Relaxed structures: YScN2

The Sc and Y atoms of YScN2 were arranged in different patterns on the sites that they share. All patterns used one cell of 16 atoms with 8 of these sites, and the atoms and the lattice relaxed.

YScN2 (P2/m), relaxed in PBE (VASP):
{"group": "P2/m", "cell": {"a": 3.349, "b": 3.349, "c": 4.722, "beta": 90.01}, "sites": [["N", "1a", 0, 0, 0], ["N", "1h", 0.5, 0.5, 0.5], ["Sc", "1e", 0.5, 0.5, 0], ["Y", "1c", 0, 0, 0.5]]}

YScN2 (Cm), relaxed in PBE (VASP):
{"group": "Cm", "cell": {"a": 11.565, "b": 6.683, "c": 5.777, "beta": 109.5}, "sites": [["N", "2a", 0.2509, 0.5, 0.5155], ["N", "2a", 0.2578, 0, 0.5018], ["N", "2a", 0.4951, 0, 0.9898], ["N", "2a", 0.4955, 0.5, 0.9905], ["N", "4b", 0.2528, 0.2494, 0.9956], ["N", "4b", 0.498, 0.2366, 0.5047], ["Sc", "2a", 0.1225, 0.5, 0.7437], ["Sc", "2a", 0.3767, 0, 0.2572], ["Sc", "4b", 0.3749, 0.2463, 0.7521], ["Y", "2a", 0.1264, 0, 0.751], ["Y", "2a", 0.3737, 0.5, 0.2487], ["Y", "4b", 0.1249, 0.2528, 0.2486]]}
